Relaxed structures: LaMnCo

In LaMnCo, every Co atom was replaced by Fe, Cu or Pd. Each began in the structure of LaMnCo, and the atoms and the lattice relaxed within its symmetry.

LaMnPd (Imma), held on the lattice of LaMnCo, spin-polarized, relaxed in PBE (GPAW):
{"group": "Imma", "cell": {"a": 5.382, "b": 5.428, "c": 7.14}, "sites": [["La", "4e", 0, 0.25, 0.3776], ["Mn", "4d", 0.25, 0.25, 0.75], ["Pd", "4a", 0, 0, 0]]}
